Relaxed structures from a DFT study of Au on Sn's site in SnO2 (P42/mnm)

They can include metastable forms and reference structures, such as a clean host or a free molecule. Learned potentials proposed many of the starting structures, and made any amorphous part.

A periodic cell (AuO48Sn23, charge -2, net moment 1 μB), relaxed in DD-RSH-CAM:
72
Lattice="9.5187 0 0 0 9.5187 0 0 0 9.6027" pbc="T T T"
O 6.209 1.476 0.006
O 8.053 3.317 0.006
O 3.85 0.923 1.599
Sn 2.381 2.384 1.593
Sn 7.129 2.398 1.63
O 0.92 3.853 1.607
O 5.677 3.852 1.606
O 3.838 5.689 1.601
O 8.604 5.677 1.599
Sn 7.143 7.146 1.592
Sn 2.367 7.16 1.593
O 5.676 8.608 1.607
O 0.96 8.57 1.733
O 8.485 1.038 1.901
Sn 4.758 0.011 3.204
Sn 9.515 0.013 3.201
O 1.494 1.478 3.208
O 6.129 1.532 3.244
O 3.31 3.308 3.196
O 7.997 3.397 3.244
Sn 4.76 4.768 3.2
Sn 9.517 4.77 3.204
O 1.489 6.183 3.203
O 6.219 6.219 3.196
O 3.345 8.037 3.203
O 8.051 8.032 3.208
O 3.825 0.907 4.808
O 8.599 0.927 4.821
Sn 2.387 2.385 4.798
Sn 7.145 2.382 4.811
O 0.91 3.825 4.789
O 5.678 3.852 4.806
O 3.852 5.675 4.791
O 8.62 5.701 4.808
Sn 2.384 7.144 4.785
Sn 7.142 7.14 4.798
O 0.93 8.598 4.776
O 5.704 8.619 4.789
O 1.478 1.493 6.388
O 6.184 1.489 6.393
O 3.31 3.307 6.4
O 8.04 3.342 6.394
Sn 0.013 4.756 6.393
Sn 4.77 4.758 6.396
O 1.532 6.128 6.352
O 6.22 6.218 6.4
O 3.4 7.995 6.352
O 8.035 8.048 6.388
Sn 0.014 9.513 6.395
Sn 4.771 9.515 6.393
O 1.043 8.486 7.696
O 8.57 0.956 7.863
O 3.853 0.918 7.989
Sn 2.386 2.379 8.004
Sn 7.162 2.365 8.004
O 0.926 3.849 7.998
O 5.691 3.837 7.996
O 3.852 5.674 7.99
O 8.609 5.673 7.989
Sn 2.4 7.128 7.966
Sn 7.148 7.141 8.005
O 5.679 8.603 7.997
Au 0.005 0.004 9.6
Sn 4.765 0.003 9.599
O 1.534 1.533 9.6
O 3.332 3.329 9.6
Sn 0.005 4.763 9.6
Sn 4.765 4.763 9.599
O 1.477 6.208 9.59
O 6.197 6.196 9.6
O 3.32 8.05 9.591
O 7.996 7.994 9.6

A periodic cell (AuO48Sn23, net moment 1 μB), relaxed in DD-RSH-CAM:
72
Lattice="9.5187 0 0 0 9.5187 0 0 0 9.6027" pbc="T T T"
O 6.22 1.47 0.001
O 8.058 3.308 0.001
O 3.837 0.921 1.587
Sn 2.369 2.373 1.598
Sn 7.133 2.397 1.611
O 0.917 3.839 1.593
O 5.677 3.852 1.586
O 3.844 5.685 1.581
O 8.608 5.692 1.587
Sn 2.378 7.152 1.567
Sn 7.156 7.16 1.598
O 0.89 8.638 1.569
O 5.689 8.612 1.593
O 8.557 0.972 1.711
Sn 4.759 0.011 3.191
Sn 9.508 0.021 3.203
O 1.475 1.462 3.2
O 6.194 1.489 3.214
O 3.306 3.303 3.188
O 8.04 3.335 3.214
Sn 0 4.77 3.191
Sn 4.763 4.766 3.188
O 1.458 6.237 3.17
O 6.225 6.223 3.188
O 3.292 8.07 3.169
O 8.067 8.054 3.2
O 3.846 0.924 4.798
O 8.601 0.928 4.812
Sn 2.39 2.389 4.792
Sn 7.143 2.386 4.809
O 0.924 3.845 4.785
O 5.682 3.847 4.8
O 3.848 5.681 4.784
O 8.605 5.683 4.798
Sn 2.387 7.142 4.775
Sn 7.14 7.139 4.792
O 0.928 8.6 4.77
O 5.684 8.604 4.785
O 1.462 1.474 6.384
O 6.237 1.457 6.414
O 3.304 3.305 6.396
O 8.072 3.292 6.413
Sn 0.012 4.759 6.392
Sn 4.766 4.762 6.395
O 1.49 6.194 6.37
O 6.224 6.224 6.396
O 3.335 8.039 6.37
O 8.054 8.067 6.384
Sn 0.022 9.507 6.379
Sn 4.771 9.518 6.392
O 0.972 8.556 7.872
O 3.841 0.916 7.99
O 8.639 0.89 8.014
Sn 2.374 2.368 7.986
Sn 7.152 2.377 8.016
O 0.921 3.836 7.997
O 5.686 3.843 8.003
O 3.853 5.676 7.998
O 8.613 5.689 7.99
Sn 2.397 7.132 7.973
Sn 7.161 7.155 7.986
O 5.693 8.607 7.997
Au 0.005 0.005 9.593
Sn 4.765 0.005 9.594
O 1.431 1.43 9.593
O 3.281 3.281 9.593
Sn 0.006 4.764 9.594
Sn 4.765 4.764 9.594
O 1.471 6.219 9.582
O 6.248 6.248 9.593
O 3.31 8.058 9.582
O 8.099 8.099 9.593

A periodic cell (AuO48Sn23, charge -1), relaxed in DD-RSH-CAM:
72
Lattice="9.5187 0 0 0 9.5187 0 0 0 9.6027" pbc="T T T"
O 6.208 1.471 0.02
O 8.049 3.311 0.02
O 3.827 0.914 1.591
Sn 2.354 2.365 1.601
O 0.906 3.836 1.606
O 5.668 3.852 1.596
O 3.833 5.686 1.586
O 8.605 5.692 1.591
Sn 2.356 7.164 1.562
Sn 7.155 7.166 1.601
O 0.881 8.639 1.595
O 5.684 8.614 1.606
Sn 7.119 2.401 1.652
O 8.471 1.049 1.905
Sn 4.748 0.014 3.202
Sn 9.485 0.035 3.206
O 1.488 1.456 3.213
O 3.303 3.299 3.193
Sn 4.756 4.763 3.196
Sn 9.506 4.771 3.201
O 1.459 6.223 3.17
O 6.221 6.217 3.193
O 8.063 8.031 3.212
O 3.297 8.061 3.17
O 6.116 1.535 3.258
O 7.984 3.403 3.258
O 0.924 8.595 4.745
O 3.826 0.906 4.817
Sn 2.386 2.386 4.8
Sn 7.14 2.38 4.826
O 0.907 3.826 4.783
O 5.673 3.847 4.819
O 3.848 5.672 4.781
O 8.614 5.694 4.817
Sn 2.381 7.139 4.774
Sn 7.134 7.133 4.8
O 5.695 8.613 4.783
O 8.596 0.923 4.854
O 1.536 6.116 6.342
O 3.405 7.983 6.342
O 1.457 1.488 6.387
O 6.223 1.458 6.429
O 3.3 3.301 6.407
O 8.062 3.296 6.429
Sn 0.015 4.747 6.398
Sn 4.764 4.756 6.404
O 6.218 6.22 6.407
O 8.033 8.062 6.387
Sn 0.036 9.484 6.393
Sn 4.772 9.504 6.398
O 1.051 8.471 7.695
Sn 2.402 7.118 7.948
O 3.837 0.905 7.994
O 8.639 0.88 8.004
Sn 2.366 2.353 7.999
Sn 7.165 2.355 8.037
O 0.915 3.827 8.008
O 5.687 3.833 8.014
O 3.853 5.667 8.003
O 8.615 5.683 7.994
Sn 7.167 7.154 7.999
O 5.694 8.605 8.008
Au 0.001 0 9.6
Sn 4.76 0 9.601
O 1.439 1.438 9.601
O 3.284 3.282 9.601
Sn 0.001 4.759 9.601
Sn 4.76 4.759 9.601
O 1.471 6.207 9.58
O 6.237 6.236 9.601
O 3.313 8.048 9.58
O 8.082 8.08 9.602
